Relaxed structures: TiPdTe4

In TiPdTe4, one Pd atom in 4 was replaced by Co, Ni or Pt. All runs used one cell of 24 atoms, in which the atoms and the lattice relaxed.

TiPdTe4 (P-3m1), relaxed in r2SCAN+rVV10:
{"group": "P-3m1", "cell": {"a": 3.933, "c": 11.877}, "sites": [["Pd", "1a", 0, 0, 0], ["Te", "2d", "1/3", "2/3", 0.3628], ["Te", "2d", "1/3", "2/3", 0.8819], ["Ti", "1b", 0, 0, 0.5]]}

TiPdTe4 (P-3m1), relaxed in rVV10:
{"group": "P-3m1", "cell": {"a": 4.001, "c": 11.938}, "sites": [["Pd", "1a", 0, 0, 0], ["Te", "2d", "1/3", "2/3", 0.1203], ["Te", "2d", "1/3", "2/3", 0.6378], ["Ti", "1b", 0, 0, 0.5]]}

Co substituting for Pd in TiPdTe4 (P-3m1), 1 in 4, relaxed in r2SCAN+rVV10:
{"group": "P-3m1", "cell": {"a": 7.784, "c": 11.964}, "sites": [["Co", "1a", 0, 0, 0], ["Pd", "3e", 0, 0.5, 0], ["Te", "2d", "1/3", "2/3", 0.3626], ["Te", "2d", "1/3", "2/3", 0.8821], ["Te", "6i", 0.1588, 0.3177, 0.114], ["Te", "6i", 0.1664, 0.3328, 0.6375], ["Ti", "1b", 0, 0, 0.5], ["Ti", "3f", 0, 0.5, 0.5]]}

Co substituting for Pd in TiPdTe4 (P-3m1), 1 in 4, relaxed in rVV10:
{"group": "P-3m1", "cell": {"a": 7.903, "c": 12.082}, "sites": [["Co", "1a", 0, 0, 0], ["Pd", "3e", 0, 0.5, 0], ["Te", "2d", "1/3", "2/3", 0.3621], ["Te", "2d", "1/3", "2/3", 0.8795], ["Te", "6i", 0.1585, 0.3169, 0.1161], ["Te", "6i", 0.1664, 0.3328, 0.6377], ["Ti", "1b", 0, 0, 0.5], ["Ti", "3f", 0, 0.5, 0.5]]}

Ni substituting for Pd in TiPdTe4 (P-3m1), 1 in 4, relaxed in r2SCAN+rVV10:
{"group": "P-3m1", "cell": {"a": 7.813, "c": 11.89}, "sites": [["Ni", "1a", 0, 0, 0], ["Pd", "3e", 0, 0.5, 0], ["Te", "2d", "1/3", "2/3", 0.3607], ["Te", "2d", "1/3", "2/3", 0.8807], ["Te", "6i", 0.1607, 0.3215, 0.1142], ["Te", "6i", 0.1667, 0.3334, 0.6376], ["Ti", "1b", 0, 0, 0.5], ["Ti", "3f", 0, 0.5, 0.5]]}

Ni substituting for Pd in TiPdTe4 (P-3m1), 1 in 4, relaxed in rVV10:
{"group": "P-3m1", "cell": {"a": 7.946, "c": 11.976}, "sites": [["Ni", "1a", 0, 0, 0], ["Pd", "3e", 0, 0.5, 0], ["Te", "2d", "1/3", "2/3", 0.3602], ["Te", "2d", "1/3", "2/3", 0.8786], ["Te", "6i", 0.1607, 0.3214, 0.1162], ["Te", "6i", 0.1667, 0.3334, 0.6379], ["Ti", "1b", 0, 0, 0.5], ["Ti", "3f", 0, 0.5, 0.5]]}

Pt substituting for Pd in TiPdTe4 (P-3m1), 1 in 4, relaxed in r2SCAN+rVV10:
{"group": "P-3m1", "cell": {"a": 7.866, "c": 11.895}, "sites": [["Pd", "3e", 0, 0.5, 0], ["Pt", "1a", 0, 0, 0], ["Te", "2d", "1/3", "2/3", 0.3635], ["Te", "2d", "1/3", "2/3", 0.8821], ["Te", "6i", 0.1664, 0.3329, 0.1182], ["Te", "6i", 0.1666, 0.3331, 0.6372], ["Ti", "1b", 0, 0, 0.5], ["Ti", "3f", 0, 0.5, 0.5]]}

Pt substituting for Pd in TiPdTe4 (P-3m1), 1 in 4, relaxed in rVV10:
{"group": "P-3m1", "cell": {"a": 7.999, "c": 11.985}, "sites": [["Pd", "3e", 0, 0.5, 0], ["Pt", "1a", 0, 0, 0], ["Te", "2d", "1/3", "2/3", 0.3633], ["Te", "2d", "1/3", "2/3", 0.88], ["Te", "6i", 0.1665, 0.333, 0.1203], ["Te", "6i", 0.1666, 0.3331, 0.6375], ["Ti", "1b", 0, 0, 0.5], ["Ti", "3f", 0, 0.5, 0.5]]}
